Crystal record: CrInO4 (P-3m1)

This crystal was derived from MoInO4 (P-3m1) by replacing Mo by Cr.

How was it computed?
Structure relaxed by HSE06 in the program VASP. Also run on that structure: SCAN (GPAW). Relaxed separately: r2SCAN (VASP) and the machine-learned potential PET-OMat-S.

Computing times, on virtual CPUs of a shared AMD EPYC server
Method | k-points | One run
HSE06 (VASP) | 3×3×2 | not given
r2SCAN (VASP) | 6×6×4 | not given
SCAN (GPAW) | 6×6×4 | 14 min on 4 CPUs
mBEEF (VASP) | 6×6×4 | not given
DD-r2SCANH (VASP) | 3×3×2 | not given
PET-OMat-S | n/a | under 1 s on 1 CPU
One run is the wall time to compute the 12-atom cell from scratch, at fixed geometry with those k-points, plus any analysis of its bands, orbitals and charges, which differs between methods. One run of DD-r2SCANH (VASP) leaves out the run for its permittivity. Semilocal runs correct the energies, forces and stresses of HSE06 (VASP) for a coarse k-mesh, and a single run's time leaves them out.

A machine-learned potential finds that this structure, once disturbed, distorts and gains at least 11 meV per atom. The properties listed below are for a state with no moment on Cr. The HSE06 k-mesh is coarse, which can put its gap about 0.05 eV off.

What does the calculation predict?
Property | HSE06 | r2SCAN | PET-OMat-S | SCAN
Band gap (eV) | 3.22 | 1.36 | n/a | 2.62
Formation energy (eV/atom) | −1.407 | −1.643 | n/a | n/a
Volume per atom (Å³) | 16.96 | 16.13 | 17.27 | n/a
Harmonic-mean electron mass (m_e) | 2.898 | 3.109 | n/a | n/a
Harmonic-mean hole mass (m_e) | 4.51 | 1.52 | n/a | n/a

In HSE06 the gap is indirect; the valence edge is mainly In s and O p.

What is known of its stability?
At 0 K, PET-OMat-S finds it unstable, with imaginary vibration at the zone centre (down to 45i cm⁻¹).

Where are the atoms?
data_CrInO4
_symmetry_space_group_name_H-M 'P-3m1'
_symmetry_Int_Tables_number 164
_cell_length_a 5.599
_cell_length_b 5.599
_cell_length_c 7.498
_cell_angle_alpha 90
_cell_angle_beta 90
_cell_angle_gamma 120
loop_
_atom_site_label
_atom_site_fract_x
_atom_site_fract_y
_atom_site_fract_z
O1 0.3333 0.6667 0.0434
O2 0.1722 0.3443 0.3231
Cr1 0.3333 0.6667 0.255
In1 0 0 0
In2 0 0 0.5